Crystal record: Mg2GeSn (I4/mmm)

Mg2GeSn was modelled from Mg2AlSn (I4/mmm) by replacing Al by Ge.

How was it computed?
Our DFT code relaxed the cell in r2SCAN, with our DFT code's soft PAW datasets, plane waves to 500 eV, Gaussian smearing of 0.1 eV. A copy was also relaxed with the hybrid HSE06 (our DFT code).

Computing times, on virtual CPUs of a shared AMD EPYC server
Method | k-points | One run
r2SCAN (our DFT code) | 12×12×12 | 52 s on 1 CPU
r2SCAN+D3(BJ) (our DFT code) | 12×12×12 | 28 s on 1 CPU
SCAN+rVV10 (VASP) | 12×12×12 | not given
HSE06 (our DFT code) | 10×10×10 | 25 s on 8 CPUs
HISS+SOC (our DFT code) | 10×10×10 | 1.7 min on 16 CPUs
One run is the wall time to compute the 4-atom cell from scratch, at fixed geometry with those k-points, plus any analysis of its bands, orbitals and charges, which differs between methods.

The plasma energy is the unscreened one, from the bands' slopes on the Fermi surface, which was sampled on a fine grid of its own, and not on the k-mesh. It is not the plasmon's energy, which is shifted by transitions between bands. Among metals that have been measured, Drude fits to optical data mostly come within 10% of such values for simple and noble metals. They are up to about 40% lower for transition metals and their compounds, and lower still for strongly correlated ones. The mean over directions is a root mean square. The product ρλ of resistivity and mean free path follows from the Fermi surface alone, which was sampled on a fine grid of its own, and not on the k-mesh. It assumes one mean free path λ for all electrons, and gives neither ρ nor λ by itself. The smaller it is, the less resistivity a thin film's or wire's surfaces add. As a guide to real films it is rough: among metals that have been measured, fits to resistivity against thickness match it for some, and are larger for most, at times tenfold. The mean over directions is a harmonic one, and can be far from the value in any one direction: here the values in the basal plane and along c differ by a factor of up to 1.5. HSE06 tends to make a metal's bands too wide and its moments too large, so a GGA is often nearer to measurement.

Where are the atoms?
The crystal is tetragonal (I4/mmm). Its primitive cell in fractional coordinates:
a, b, c = 5.228, 5.228, 5.228 Å; α, β, γ = 128.84°, 128.84°, 75.27°
Mg 0.75 0.25 0.5
Mg 0.25 0.75 0.5
Ge 0 0 0
Sn 0.5 0.5 0

What is known of its stability?
At 0 K, PBEsol in our DFT code finds an imaginary vibration in a supercell of 256 atoms, which may only come from too few k-points, though PBEsol in the program VASP finds no imaginary vibration at the zone centre.

What does the calculation predict?
Property | Method and value
Formation energy (eV/atom) | r2SCAN gives −0.041, HSE06 gives −0.052
Volume per atom (Å³) | r2SCAN gives 21.09, HSE06 gives 21.24
Drude plasma energy (mean over directions), in eV | r2SCAN gives 9.43
Resistivity times mean free path, ρλ (mean over directions), in 10⁻¹⁶ Ω m² | r2SCAN gives 8.01

It has no band gap in r2SCAN, and the states at the Fermi level are mainly Ge p and Sn p. It has none in HSE06 or HISS+SOC either.